W6Mn11B5 (C2/m)

The starting structure is that of Mo6Fe11C5 (C2/m), with Fe replaced by Mn, C replaced by B, and Mo replaced by W.

VASP relaxed the atoms and the lattice in PBE, with PBE PAW potentials (B, Mn_pv, W_sv), a 520 eV cutoff, Gaussian smearing of 0.1 eV and 5×5×5 k-points along the computed cell's own vectors. The spins are collinear and spin–orbit coupling is left out, so no moment has an orbital part. An atom's moment is the part within a sphere round it, so the atoms' moments needn't add up to the cell's. In a test, such moments on V to Ni lay typically 0.2 to 0.4 μB from measured ordered moments. In a test, a search of spin orders like the one below ended with antiparallel spins for three in four known antiferromagnets, and with parallel ones for seven in eight ferromagnets.

Computing times, on virtual CPUs of a shared server
Method | k-points | Work | Runs | Total CPU time
PBE (VASP) | 5×5×5 | 1 cell of 22 atoms, relaxed | 6 | 11 h
A total includes any relaxation, mostly from another method's geometry, and further runs for band edges, spin states, other properties or references, whose cells and meshes can differ.

The PBE formation energy is against the pure elements, each relaxed by the same method, and has no fitted corrections. In a test on known compounds, such values lay typically 0.05 eV per atom from measured enthalpies, and over 0.18 in one case of ten. It doesn't show whether the crystal is stable against other compounds.

Property | Method and value
Net spin moment of the 22-atom cell | PBE gives 0.82 μB
Formation energy | PBE gives −0.187 eV/atom
Volume | PBE gives 11.19 Å³ per atom

In PBE the state given has antiparallel spins that don't cancel, and no gap or one of under 0.1 eV. Its spins started with sizes of 4 μB on some of the Mn. The crystal was first relaxed from a start with parallel spins, and two other patterns of signs were then tried at that geometry. The lower lay 7 meV per atom of Mn below the first state, so it was relaxed in its turn and is the one given. The first had antiparallel spins that don't cancel, with a net moment of 3.41 μB for this cell. So small a difference leaves the true order open. The relaxation kept the symmetry of the atoms and their starting spins. Any distortions of under 0.02 Å were then averaged out.

The crystal is monoclinic (C2/m). Its 22-atom cell in JSON:
{"lattice_angstrom": [[5.5318, -3.8599, -0.0065], [5.5318, 3.8599, -0.0065], [-3.3819, 0.0, 5.7707]], "species": ["B", "B", "B", "B", "B", "Mn", "Mn", "Mn", "Mn", "Mn", "Mn", "Mn", "Mn", "Mn", "Mn", "Mn", "W", "W", "W", "W", "W", "W"], "fractional": [[0.0456, 0.541, 0.3097], [0.459, 0.9544, 0.6903], [0.0, 0.0, 0.0], [0.9544, 0.459, 0.6903], [0.541, 0.0456, 0.3097], [0.4719, 0.7922, 0.3599], [0.2378, 0.2378, 0.7894], [0.5281, 0.2078, 0.6401], [0.7922, 0.4719, 0.3599], [0.8466, 0.8466, 0.6515], [0.1534, 0.1534, 0.3485], [0.8486, 0.1514, 0.5], [0.7622, 0.7622, 0.2106], [0.5, 0.5, 0.0], [0.2078, 0.5281, 0.6401], [0.1514, 0.8486, 0.5], [0.0853, 0.687, 0.0511], [0.313, 0.9147, 0.9489], [0.687, 0.0853, 0.0511], [0.3866, 0.3866, 0.2825], [0.9147, 0.313, 0.9489], [0.6134, 0.6134, 0.7175]]}

Spin moments in μB, in the same order of atoms:
PBE: 0.01 −0.01 0.00 −0.01 0.01 −0.31 0.64 0.29 −0.31 2.08 −2.09 −0.02 −0.63 0.97 0.29 −0.02 0.01 −0.02 0.01 −0.02 −0.02 −0.01